Relaxed structures: InGaAl2N4

In InGaAl2N4, every In atom was replaced by Sc or Y. Each began in the structure of InGaAl2N4, and the atoms and the lattice relaxed within its symmetry.

InGaAl2N4 (C2/m), relaxed in HSE06 (VASP):
{"group": "C2/m", "cell": {"a": 9.988, "b": 2.992, "c": 5.222, "beta": 99.92}, "sites": [["Al", "4i", 0.2471, 0.5, 0.2434], ["Ga", "2a", 0, 0, 0], ["In", "2d", 0, 0.5, 0.5], ["N", "4i", 0.1321, 0.5, 0.8879], ["N", "4i", 0.1389, 0, 0.3652]]}

InGaAl2N4 (C2/m), relaxed in PBEsol (VASP):
{"group": "C2/m", "cell": {"a": 10.015, "b": 3.001, "c": 5.232, "beta": 99.95}, "sites": [["Al", "4i", 0.2478, 0.5, 0.2442], ["Ga", "2a", 0, 0, 0], ["In", "2d", 0, 0.5, 0.5], ["N", "4i", 0.1324, 0.5, 0.8883], ["N", "4i", 0.1394, 0, 0.3659]]}

ScGaAl2N4 (C2/m), relaxed in PBEsol (VASP):
{"group": "C2/m", "cell": {"a": 9.898, "b": 2.983, "c": 5.132, "beta": 99.8}, "sites": [["Al", "4i", 0.248, 0.5, 0.2468], ["Ga", "2a", 0, 0, 0], ["N", "4i", 0.1321, 0.5, 0.887], ["N", "4i", 0.1353, 0, 0.3738], ["Sc", "2d", 0, 0.5, 0.5]]}

YGaAl2N4 (C2/m), relaxed in HSE06 (VASP):
{"group": "C2/m", "cell": {"a": 10.151, "b": 3.051, "c": 5.314, "beta": 99.8}, "sites": [["Al", "4i", 0.2434, 0.5, 0.237], ["Ga", "2a", 0, 0, 0], ["N", "4i", 0.1333, 0.5, 0.8942], ["N", "4i", 0.1412, 0, 0.3604], ["Y", "2d", 0, 0.5, 0.5]]}

YGaAl2N4 (C2/m), held on the lattice of InGaAl2N4, relaxed in HSE06 (VASP):
{"group": "C2/m", "cell": {"a": 9.988, "b": 2.992, "c": 5.222, "beta": 99.92}, "sites": [["Al", "4i", 0.2458, 0.5, 0.2399], ["Ga", "2a", 0, 0, 0], ["N", "4i", 0.1333, 0.5, 0.895], ["N", "4i", 0.1423, 0, 0.3626], ["Y", "2d", 0, 0.5, 0.5]]}

YGaAl2N4 (C2/m), held on the lattice of InGaAl2N4, relaxed in PBEsol (VASP):
{"group": "C2/m", "cell": {"a": 10.015, "b": 3.001, "c": 5.232, "beta": 99.95}, "sites": [["Al", "4i", 0.2465, 0.5, 0.2413], ["Ga", "2a", 0, 0, 0], ["N", "4i", 0.1336, 0.5, 0.8956], ["N", "4i", 0.1427, 0, 0.3644], ["Y", "2d", 0, 0.5, 0.5]]}

YGaAl2N4 (C2/m), held on the lattice of InGaAl2N4, relaxed in r2SCAN (VASP):
{"group": "C2/m", "cell": {"a": 10.016, "b": 2.999, "c": 5.233, "beta": 99.91}, "sites": [["Al", "4i", 0.2459, 0.5, 0.24], ["Ga", "2a", 0, 0, 0], ["N", "4i", 0.1338, 0.5, 0.8956], ["N", "4i", 0.1431, 0, 0.3628], ["Y", "2d", 0, 0.5, 0.5]]}
